Relaxed structures: Mn2Co21B6

In Mn2Co21B6, one B atom in 6 was replaced by C, Al or Ga. All runs used one cell of 29 atoms, in which the atoms and the lattice relaxed.

C substituting for B in Mn2Co21B6 (Fm-3m), 1 in 6, spin-polarized, relaxed in r2SCAN:
{"group": "I4mm", "cell": {"a": 7.332, "c": 10.476}, "sites": [["B", "2a", 0, 0, 0.2707], ["B", "8c", 0.227, 0.227, 0.5018], ["C", "2a", 0, 0, 0.7114], ["Co", "2a", 0, 0, 0.0061], ["Co", "8c", 0.1656, 0.1656, 0.8278], ["Co", "8c", 0.172, 0.172, 0.174], ["Co", "8d", 0, 0.2323, 0.6167], ["Co", "8d", 0, 0.2338, 0.3834], ["Co", "8d", 0, 0.3414, 0.9999], ["Mn", "4b", 0, 0.5, 0.2487]]}

C substituting for B in Mn2Co21B6 (Fm-3m), 1 in 6, spin-polarized, relaxed in PBEsol:
{"group": "I4mm", "cell": {"a": 7.247, "c": 10.267}, "sites": [["B", "2a", 0, 0, 0.2759], ["B", "8c", 0.2253, 0.2253, 0.4991], ["C", "2a", 0, 0, 0.7206], ["Co", "2a", 0, 0, 0.005], ["Co", "8c", 0.1655, 0.1655, 0.8302], ["Co", "8c", 0.1697, 0.1697, 0.1701], ["Co", "8d", 0, 0.2352, 0.6197], ["Co", "8d", 0, 0.2398, 0.3804], ["Co", "8d", 0, 0.3388, 0.0007], ["Mn", "4b", 0, 0.5, 0.2488]]}

Al substituting for B in Mn2Co21B6 (Fm-3m), 1 in 6, spin-polarized, relaxed in r2SCAN:
{"group": "I4mm", "cell": {"a": 7.49, "c": 10.501}, "sites": [["Al", "2a", 0, 0, 0.271], ["B", "2a", 0, 0, 0.7252], ["B", "8c", 0.2195, 0.2195, 0.4954], ["Co", "2a", 0, 0, 0.0173], ["Co", "8c", 0.1679, 0.1679, 0.8331], ["Co", "8c", 0.1862, 0.1862, 0.1639], ["Co", "8d", 0, 0.2322, 0.6177], ["Co", "8d", 0, 0.2548, 0.3876], ["Co", "8d", 0, 0.34, 0.0029], ["Mn", "4b", 0, 0.5, 0.2422]]}

Al substituting for B in Mn2Co21B6 (Fm-3m), 1 in 6, spin-polarized, relaxed in PBEsol:
{"group": "I4mm", "cell": {"a": 7.384, "c": 10.354}, "sites": [["Al", "2a", 0, 0, 0.2735], ["B", "2a", 0, 0, 0.724], ["B", "8c", 0.2208, 0.2208, 0.4956], ["Co", "2a", 0, 0, 0.0167], ["Co", "8c", 0.1655, 0.1655, 0.834], ["Co", "8c", 0.1855, 0.1855, 0.1643], ["Co", "8d", 0, 0.2357, 0.619], ["Co", "8d", 0, 0.2599, 0.3837], ["Co", "8d", 0, 0.3358, 0.0033], ["Mn", "4b", 0, 0.5, 0.2431]]}

Ga substituting for B in Mn2Co21B6 (Fm-3m), 1 in 6, spin-polarized, relaxed in r2SCAN:
{"group": "I4mm", "cell": {"a": 7.501, "c": 10.534}, "sites": [["B", "2a", 0, 0, 0.7284], ["B", "8c", 0.2218, 0.2218, 0.4957], ["Co", "2a", 0, 0, 0.0151], ["Co", "8c", 0.1687, 0.1687, 0.8328], ["Co", "8c", 0.1872, 0.1872, 0.1629], ["Co", "8d", 0, 0.2308, 0.618], ["Co", "8d", 0, 0.2548, 0.3896], ["Co", "8d", 0, 0.3415, 0.0014], ["Ga", "2a", 0, 0, 0.2707], ["Mn", "4b", 0, 0.5, 0.2423]]}

Ga substituting for B in Mn2Co21B6 (Fm-3m), 1 in 6, spin-polarized, relaxed in PBEsol:
{"group": "I4mm", "cell": {"a": 7.391, "c": 10.377}, "sites": [["B", "2a", 0, 0, 0.7238], ["B", "8c", 0.2212, 0.2212, 0.4957], ["Co", "2a", 0, 0, 0.0158], ["Co", "8c", 0.1654, 0.1654, 0.8339], ["Co", "8c", 0.1861, 0.1861, 0.1636], ["Co", "8d", 0, 0.2356, 0.6192], ["Co", "8d", 0, 0.2611, 0.3845], ["Co", "8d", 0, 0.336, 0.0031], ["Ga", "2a", 0, 0, 0.2739], ["Mn", "4b", 0, 0.5, 0.2433]]}
